Crystal record: Ti4Cr2AlSn4 (Immm)

The starting structure is that of Ti6Sn5 (Immm), with the Ti on one of its sites replaced by Cr, and the Sn on one of its sites replaced by Al.

Method
VASP relaxed the atoms and the lattice in PBE, with PBE PAW potentials (Al, Ti_pv, Cr_pv, Sn_d), a 520 eV cutoff, Gaussian smearing of 0.1 eV and 5×5×5 k-points along the computed cell's own vectors. The spins are collinear and spin–orbit coupling is left out, so no moment has an orbital part. An atom's moment is the part within a sphere round it, so the atoms' moments needn't add up to the cell's. In a test, such moments on V to Ni lay typically 0.2 to 0.4 μB from measured ordered moments. In a test, a search of spin orders like the one below ended with antiparallel spins for three in four known antiferromagnets, and with parallel ones for seven in eight ferromagnets.

Computing times, on virtual CPUs of a shared server
Method | k-points | Work | Runs | Total CPU time
PBE (VASP) | 5×5×5 | 1 cell of 22 atoms, relaxed | 5 | 9.2 h
A total includes any relaxation, mostly from another method's geometry, and further runs for band edges, spin states, other properties or references, whose cells and meshes can differ.

The PBE formation energy is against the pure elements, each relaxed by the same method, and has no fitted corrections. In a test on known compounds, such values lay typically 0.05 eV per atom from measured enthalpies, and over 0.18 in one case of ten. It doesn't show whether the crystal is stable against other compounds.

Structure
The crystal is orthorhombic, Immm (No. 71), with a = 5.656 Å, b = 8.877 Å, c = 16.349 Å. These and the sites are of the conventional cell, and the computed one has 22 atoms.

Element | Site | Position | Spin moment in PBE (μB)
Al | 4j | 1/2, 0, 0.2010 | −0.02
Ti | 4i | 0, 0, 0.1586 | −0.33
Ti | 4f | 0.2288, 0, 1/2 | −0.70
Ti | 8k | 1/4, 1/4, 1/4 | −0.47
Cr | 8l | 0, 0.2699, 0.4087 | 2.57
Sn | 8l | 0, 0.3077, 0.1037 | −0.04
Sn | 4i | 0, 0, 0.3299 | −0.03
Sn | 4e | 0.2524, 0, 0 | −0.10

Results
Net spin moment of the 22-atom cell: PBE gives 5.39 μB
Formation energy: PBE gives −0.093 eV/atom
Volume: PBE gives 18.65 Å³ per atom

In PBE the state given has antiparallel spins that don't cancel, and no gap or one of under 0.1 eV. Its spins started with sizes of 3 μB on Cr. The crystal was first relaxed from a start with parallel spins, and two other patterns of signs were then tried at that geometry. The first state is the one given. The nearest other had antiparallel spins that cancel, and lay 24 meV per atom of Cr above it. An order that wasn't tried may lie lower. The relaxation kept the symmetry of the atoms and their starting spins. Any distortions of under 0.02 Å were then averaged out.